Trigonal SrPtH2 from first principles

This crystal was modelled from BaPtH2 (R-3m) by replacing Ba by Sr.

Method
VASP relaxed the cell in HSE06, with PBE PAW potentials (H, Sr_sv, Pt), a 520 eV cutoff, Gaussian smearing of 0.02 eV, 25% exact exchange screened at 0.2 1/Å, and energies, forces and stresses corrected to twice the k-points along each axis by r2SCAN's change. A copy was also relaxed with r2SCAN (VASP).

Computing times, on virtual CPUs of a shared Intel Xeon server
Method | k-points | One run
HSE06 (VASP) | 5×5×5 | not given
r2SCAN (VASP) | 8×8×8 | not given
r2SCAN (Quantum ESPRESSO) | 8×8×8 | 4.7 min on 2 CPUs
SCAN+rVV10 (VASP) | 8×8×8 | not given
DSH (VASP) | 4×4×4 | not given
RPA@r2SCAN (VASP) | n/a | not given
One run is the wall time to compute the 4-atom cell from scratch, at fixed geometry with those k-points, plus any analysis of its bands, orbitals and charges, which differs between methods. One run of DSH (VASP) leaves out the run for its permittivity. Semilocal runs correct the energies, forces and stresses of HSE06 (VASP) for a coarse k-mesh, and a single run's time leaves them out. The RPA's time for a cell covers about twenty starts of its program, on the primitive cell and several k-meshes, which count as one run.

Spin-orbit coupling is left out of the gap, though the crystal holds Pt. A mobility here is the drift mobility that phonons alone allow, with no impurities, defects or alloy disorder; a Hall mobility can be 0.6 to 2 times that. It is from the Boltzmann equation at its own method's geometry, with bands fitted to a separate HSE06 run and spin–orbit coupling added. The phonons and couplings are PBEsol's, as the program for them takes no meta-GGA. The phonons are adjusted to match the speeds of sound and zone-centre vibrations of that method, and PBEsol's permittivity is lowered by a rule tuned to measured ones. In tests with r2SCAN the mobility was 0.7 to 1.2 times the highest measured one for the purest crystals (Si, Ge, GaAs and InP). Across 33 crystals this ratio was typically 1.3, as it was with PBEsol, and between 0.8 and 5 in four cases out of five. A change of under about 10% can be numerical.

Structure
data_SrPtH2
_symmetry_space_group_name_H-M 'R-3m'
_symmetry_Int_Tables_number 166
_cell_length_a 4.35
_cell_length_b 4.35
_cell_length_c 12.438
_cell_angle_alpha 90
_cell_angle_beta 90
_cell_angle_gamma 120
loop_
_atom_site_label
_atom_site_fract_x
_atom_site_fract_y
_atom_site_fract_z
H1 0 0 0.3679
Sr1 0 0 0
Pt1 0 0 0.5

Properties
Method | Band gap (eV) | Formation energy (eV/atom) | Volume per atom (Å³) | Electron mobility at 300 K (mean over directions), in cm²/(V s)
HSE06 | 1.85 | −0.673 | 16.99 | n/a
r2SCAN | 1.55 | −0.676 | 16.77 | 58.5

Local-orbital LDA in the program PySCF disagrees on the band gap, giving 0.93 eV.

Stability
At 0 K, PBEsol in the program Quantum ESPRESSO finds no imaginary vibration at the zone centre. The RPA's numerical error is about 5 meV per atom in a crystal with a clear gap and 15 in one without, or at times three times that, so it doesn't resolve smaller differences. In RPA@r2SCAN (VASP), at the HSE06 geometry, this crystal's formation energy from the elements is −0.602 eV/atom.